Computed properties of Sr2CaHf3O9 (P4/mmm)

This crystal was derived from Sr2CaRu3O9 (P4/mmm; itself made from SrRuO3 by substitution) by replacing Ru by Hf.

Method
We optimised the atoms and lattice with plane-wave r2SCAN in our DFT code, keeping the symmetry. We then ran the hybrid HSE03 (our DFT code) on the result. For comparison we relaxed it with PBEsol (our DFT code) and the machine-learned potential SevenNet-l3i5.

Computing times, on virtual CPUs of a shared Intel Xeon (Granite Rapids) server
Method | k-points | One run
r2SCAN (our DFT code) | 8×8×3 | 72 s on 1 CPU
r2SCAN (VASP) | 8×8×3 | not given
PBEsol (our DFT code) | 8×8×3 | 43 s on 1 CPU
r2SCAN+D3(BJ)-ATM (our DFT code) | 8×8×3 | 86 s on 1 CPU
HSE03 (our DFT code) | 5×5×2 | 54 s on 16 CPUs
SevenNet-l3i5 | n/a | 1 s on 1 CPU
One run is the wall time to compute the 15-atom cell from scratch, at fixed geometry with those k-points, plus any analysis of its bands, orbitals and charges, which differs between methods.

A machine-learned potential finds that this structure, once disturbed, distorts and gains at least 26 meV per atom.

Structure
Tetragonal, P4/mmm (No. 123), with a = 4.106 Å, c = 12.317 Å
O 4i (0, 1/2, 0.3364), 2g (0, 0, 0.1674), 2f (0, 1/2, 0), 1b (0, 0, 1/2)
Ca 1d (1/2, 1/2, 1/2)
Sr 2h (1/2, 1/2, 0.1675)
Hf 2g (0, 0, 0.3351), 1a (0, 0, 0)

Hf has 6 O at 2.03 to 2.07 Å.

Properties
Property | r2SCAN | HSE03 | PBEsol | SevenNet-l3i5
Band gap (eV) | 4.34 | 5.09 | 3.70 | n/a
Formation energy (eV/atom) | −3.569 | n/a | −3.336 | −3.328
Volume per atom (Å³) | 13.85 | n/a | 13.73 | 14.07
Bulk modulus (GPa) | n/a | n/a | n/a | 166
Harmonic-mean electron mass (m_e) | 0.497 | n/a | 0.474 | n/a

In r2SCAN the gap is indirect; the valence edge is mainly O p; the conduction edge is mainly Hf d.

Stability
At 0 K, SevenNet-l3i5 finds it unstable, with imaginary vibration at the zone centre (down to 127i cm⁻¹).